Relaxed structures: Sn4As3

One point defect at a time was put into Sn4As3: As vacancy (site 1 of 2); Sn vacancy (3-fold site); Sn interstitial. The perfect cell has 28 atoms. Its lattice was held, and the atoms relaxed.

A neutral As vacancy (site 1 of 2) in Sn4As3 (R-3m), 28-atom cell, relaxed in PBE (CP2K):
{"group": "R3m", "cell": {"a": 8.343, "c": 37.099}, "sites": [["As", "3a", 0, 0, 0.4973], ["As", "3a", 0, 0, 0.9297], ["As", "9b", 0, 0.5, 0.5001], ["As", "9b", 0.1676, 0.3352, 0.4035], ["As", "9b", 0.1693, 0.3385, 0.2634], ["Sn", "3a", 0, 0, 0.2102], ["Sn", "3a", 0, 0, 0.3652], ["Sn", "3a", 0, 0, 0.6382], ["Sn", "3a", 0, 0, 0.7887], ["Sn", "9b", 0.1677, 0.3354, 0.1212], ["Sn", "9b", 0.1681, 0.3363, 0.9677], ["Sn", "9b", 0.1686, 0.3373, 0.5435], ["Sn", "9b", 0.1774, 0.3548, 0.7005]]}

A neutral Sn vacancy (3-fold site) in Sn4As3 (R-3m), 28-atom cell, relaxed in r2SCAN (our DFT code):
{"group": "R3m", "cell": {"a": 8.221, "c": 36.423}, "sites": [["As", "3a", 0, 0, 0.0006], ["As", "3a", 0, 0, 0.4313], ["As", "3a", 0, 0, 0.5707], ["As", "9b", 0.0017, 0.5009, 0.4314], ["As", "9b", 0.0025, 0.5012, 0.0009], ["As", "9b", 0.1701, 0.3402, 0.9067], ["Sn", "3a", 0, 0, 0.1355], ["Sn", "3a", 0, 0, 0.2803], ["Sn", "3a", 0, 0, 0.7075], ["Sn", "9b", 0.0014, 0.5007, 0.8652], ["Sn", "9b", 0.0049, 0.5025, 0.1364], ["Sn", "9b", 0.1671, 0.3341, 0.0428], ["Sn", "9b", 0.1695, 0.339, 0.62]]}

A neutral Sn vacancy (3-fold site) in Sn4As3 (R-3m), 28-atom cell, relaxed in PBEsol (our DFT code):
{"group": "R3m", "cell": {"a": 8.164, "c": 35.843}, "sites": [["As", "3a", 0, 0, 0.429], ["As", "3a", 0, 0, 0.5693], ["As", "3a", 0, 0, 0.9995], ["As", "9b", 0.0015, 0.5007, 0.4271], ["As", "9b", 0.1677, 0.3354, 0.9032], ["As", "9b", 0.1687, 0.3375, 0.3328], ["Sn", "3a", 0, 0, 0.2916], ["Sn", "3a", 0, 0, 0.7199], ["Sn", "3a", 0, 0, 0.8641], ["Sn", "9b", 0.0003, 0.5001, 0.2893], ["Sn", "9b", 0.0036, 0.5018, 0.7129], ["Sn", "9b", 0.168, 0.336, 0.4687], ["Sn", "9b", 0.1684, 0.3368, 0.1961]]}

A neutral Sn vacancy (3-fold site) in Sn4As3 (R-3m), 28-atom cell, relaxed in PBE (CP2K):
{"group": "R3m", "cell": {"a": 8.343, "c": 37.099}, "sites": [["As", "3a", 0, 0, 0.4287], ["As", "3a", 0, 0, 0.5694], ["As", "3a", 0, 0, 0.9993], ["As", "9b", 0.0048, 0.5024, 0.4264], ["As", "9b", 0.1678, 0.3355, 0.9024], ["As", "9b", 0.1684, 0.3368, 0.3327], ["Sn", "3a", 0, 0, 0.2929], ["Sn", "3a", 0, 0, 0.7203], ["Sn", "3a", 0, 0, 0.8653], ["Sn", "9b", 0.0007, 0.5003, 0.2904], ["Sn", "9b", 0.0045, 0.5023, 0.7126], ["Sn", "9b", 0.1674, 0.3347, 0.4674], ["Sn", "9b", 0.1694, 0.3388, 0.1975]]}

A neutral Sn interstitial in Sn4As3 (R-3m), 28-atom cell, relaxed in r2SCAN (our DFT code):
{"group": "R-3m", "cell": {"a": 8.221, "c": 36.423}, "sites": [["As", "3a", 0, 0, 0], ["As", "6c", 0, 0, 0.4214], ["As", "9e", 0, 0.5, 0], ["As", "18h", 0.0163, 0.5082, 0.5733], ["Sn", "3b", 0, 0, 0.5], ["Sn", "6c", 0, 0, 0.1382], ["Sn", "6c", 0, 0, 0.2905], ["Sn", "18h", 0.0023, 0.5011, 0.2906], ["Sn", "18h", 0.0324, 0.5162, 0.8701]]}

A neutral Sn interstitial in Sn4As3 (R-3m), 28-atom cell, relaxed in PBEsol (our DFT code):
{"group": "R-3m", "cell": {"a": 8.164, "c": 35.843}, "sites": [["As", "3a", 0, 0, 0], ["As", "6c", 0, 0, 0.4213], ["As", "9e", 0, 0.5, 0], ["As", "18h", 0.0151, 0.5075, 0.5747], ["Sn", "3b", 0, 0, 0.5], ["Sn", "6c", 0, 0, 0.1376], ["Sn", "6c", 0, 0, 0.2894], ["Sn", "18h", 0.0032, 0.5016, 0.2902], ["Sn", "18h", 0.0376, 0.5188, 0.8687]]}

A neutral Sn interstitial in Sn4As3 (R-3m), 28-atom cell, relaxed in PBE (VASP):
{"group": "R-3m", "cell": {"a": 8.294, "c": 36.763}, "sites": [["As", "3a", 0, 0, 0], ["As", "6c", 0, 0, 0.4217], ["As", "9e", 0, 0.5, 0], ["As", "18h", 0.0177, 0.5089, 0.5739], ["Sn", "3b", 0, 0, 0.5], ["Sn", "6c", 0, 0, 0.1378], ["Sn", "6c", 0, 0, 0.2902], ["Sn", "18h", 0.003, 0.5015, 0.2908], ["Sn", "18h", 0.0335, 0.5168, 0.8703]]}
